Relaxed structures: RuCo3Si8

In RuCo3Si8, every Ru atom was replaced by Ni or W. Each began in the structure of RuCo3Si8, and the atoms and the lattice relaxed within its symmetry.

NiCo3Si8 (Cmmm), relaxed in PBE (VASP):
{"group": "Cmmm", "cell": {"a": 7.585, "b": 10.747, "c": 3.796}, "sites": [["Co", "2d", 0, 0, 0.5], ["Co", "4e", 0.25, 0.25, 0], ["Ni", "2c", 0, 0.5, 0.5], ["Si", "4i", 0, 0.1243, 0], ["Si", "4i", 0, 0.3722, 0], ["Si", "8q", 0.2464, 0.1262, 0.5]]}
